Computed properties of ZrPt2Ge3 (Pm)

This crystal was modelled from HfPt2Ge3 (Pm; itself made from PtGe2 by substitution) by replacing Hf by Zr.

We optimised the atoms and lattice with plane-wave r2SCAN in our DFT code, keeping the symmetry. For comparison we relaxed it with the hybrid HSE06 (our DFT code).

Computing times, on virtual CPUs of a shared AMD EPYC server
Method | k-points | One run
r2SCAN (our DFT code) | 9×9×6 | 2.1 min on 1 CPU
r2SCAN+SOC (our DFT code) | 9×9×6 | 3 min on 2 CPUs
MS-PBEl (VASP) | 9×9×6 | not given
HSE06 (our DFT code) | 7×7×5 | 87 s on 4 CPUs
HSE03 (our DFT code) | 7×7×5 | 91 s on 4 CPUs
One run is the wall time to compute the 6-atom cell from scratch, at fixed geometry with those k-points, plus any analysis of its bands, orbitals and charges, which differs between methods.

The plasma energy is the unscreened one, from the bands' slopes on the Fermi surface, which was sampled on a fine grid of its own, and not on the k-mesh. It is not the plasmon's energy, which is shifted by transitions between bands. Among metals that have been measured, Drude fits to optical data mostly come within 10% of such values for simple and noble metals. They are up to about 40% lower for transition metals and their compounds, and lower still for strongly correlated ones. The mean over directions is a root mean square. Spin-orbit coupling can matter with Pt: in tests on metals with 5d elements, it lowered the plasma energy by 5% typically and 17% at most. The product ρλ of resistivity and mean free path follows from the Fermi surface alone, which was sampled on a fine grid of its own, and not on the k-mesh. It assumes one mean free path λ for all electrons, and gives neither ρ nor λ by itself. The smaller it is, the less resistivity a thin film's or wire's surfaces add. As a guide to real films it is rough: among metals that have been measured, fits to resistivity against thickness match it for some, and are larger for most, at times tenfold. The mean over directions is a harmonic one. Spin-orbit coupling can matter with Pt: in tests on W and Pt, it raised ρλ by 10 to 25%. HSE06 tends to make a metal's bands too wide and its moments too large, so a GGA is often nearer to measurement.

The crystal is monoclinic (Pm). Its primitive cell in extended XYZ format, in Å:
6
Lattice="4.6082 0 0.0707 0 4.1033 0 0.0966 0 6.1042" pbc="T T T"
Ge 1.613 0 4.137
Ge 1.011 2.052 0.731
Ge 3.167 2.052 5.394
Zr 4.037 0 2.508
Pt 4.498 0 5.952
Pt 2.142 2.052 2.892

Property | Method and value
Formation energy (eV/atom) | r2SCAN gives −0.398, HSE06 gives −0.448
Volume per atom (Å³) | r2SCAN gives 19.23, HSE06 gives 19.02
Drude plasma energy (mean over directions), in eV | r2SCAN gives 3.30
Resistivity times mean free path, ρλ (mean over directions), in 10⁻¹⁶ Ω m² | r2SCAN gives 19.5

It has no band gap in r2SCAN. It has none in HSE06 or HSE03 either.

At 0 K, PBEsol in our DFT code finds an imaginary vibration in a supercell of 108 atoms, which may only come from too few k-points.